Computed properties of Pt3Ga2Sb2 (C2/m)

Pt3Ga2Sb2 was modelled from Ni3Ga2Sb2 (C2/m; itself made from Ni3Sn4 by substitution) by replacing Ni by Pt.

PBE: plane-wave DFT (VASP), gave the structure
PET-OMat-S: machine-learned potential, relaxed for itself

Computing times, on virtual CPUs of a shared server
Method | k-points | One run
PBE (VASP) | 10×10×7 | 3.1 min on 6 CPUs
r2SCAN (VASP) | 10×10×7 | 7 min on 16 CPUs
PET-OMat-S | n/a | under 1 s on 1 CPU
One run is the wall time to compute the 7-atom cell from scratch, at fixed geometry with those k-points, plus any analysis of its bands, orbitals and charges, which differs between methods.

The density of states is a broadened average over interpolated bands, and can be 20% or more from the value at the Fermi level itself.

data_Pt3Ga2Sb2
_symmetry_space_group_name_H-M 'C2/m'
_symmetry_Int_Tables_number 12
_cell_length_a 12.747
_cell_length_b 3.973
_cell_length_c 6.488
_cell_angle_alpha 90
_cell_angle_beta 119.52
_cell_angle_gamma 90
loop_
_atom_site_label
_atom_site_fract_x
_atom_site_fract_y
_atom_site_fract_z
Pt1 0 0 0
Pt2 0.2538 0 0.2465
Ga1 0.373 0 0.0255
Sb1 0.1107 0 0.477

At 0 K, PET-OMat-S finds no imaginary vibration in a supercell of 56 atoms.

Property | Method and value
Formation energy (eV/atom) | PBE gives −0.491, PET-OMat-S gives −0.484
Volume per atom (Å³) | PBE gives 20.43, PET-OMat-S gives 20.45
Bulk modulus (GPa) | PET-OMat-S gives 108
Density of states at E_F (states/eV per atom) | PBE gives 0.36

It has no band gap in PBE.